Relaxed structures: Y3Rh2PdIn3

In Y3Rh2PdIn3, every Pd atom was replaced by Li, Cu, Zn or Au. Each began in the structure of Y3Rh2PdIn3, and the atoms and the lattice relaxed within its symmetry.

Y3Rh2PdIn3 (P-62m), relaxed in PBEsol (VASP):
{"group": "P-62m", "cell": {"a": 7.469, "c": 3.859}, "sites": [["In", "3g", 0, 0.7411, 0.5], ["Pd", "1a", 0, 0, 0], ["Rh", "2d", "1/3", "2/3", 0.5], ["Y", "3f", 0, 0.4106, 0]]}

Y3Rh2LiIn3 (P-62m), relaxed in PBEsol (VASP):
{"group": "P-62m", "cell": {"a": 7.561, "c": 3.743}, "sites": [["In", "3g", 0, 0.7453, 0.5], ["Li", "1a", 0, 0, 0], ["Rh", "2d", "1/3", "2/3", 0.5], ["Y", "3f", 0, 0.4189, 0]]}

Y3Rh2CuIn3 (P-62m), relaxed in PBEsol (VASP):
{"group": "P-62m", "cell": {"a": 7.519, "c": 3.736}, "sites": [["Cu", "1a", 0, 0, 0], ["In", "3g", 0, 0.7452, 0.5], ["Rh", "2d", "1/3", "2/3", 0.5], ["Y", "3f", 0, 0.4125, 0]]}

Y3Rh2ZnIn3 (P-62m), relaxed in PBEsol (VASP):
{"group": "P-62m", "cell": {"a": 7.62, "c": 3.714}, "sites": [["In", "3g", 0, 0.7336, 0.5], ["Rh", "2d", "1/3", "2/3", 0.5], ["Y", "3f", 0, 0.4082, 0], ["Zn", "1a", 0, 0, 0]]}

Y3Rh2AuIn3 (P-62m), relaxed in PBEsol (VASP):
{"group": "P-62m", "cell": {"a": 7.583, "c": 3.815}, "sites": [["Au", "1a", 0, 0, 0], ["In", "3g", 0, 0.7305, 0.5], ["Rh", "2d", "1/3", "2/3", 0.5], ["Y", "3f", 0, 0.4078, 0]]}
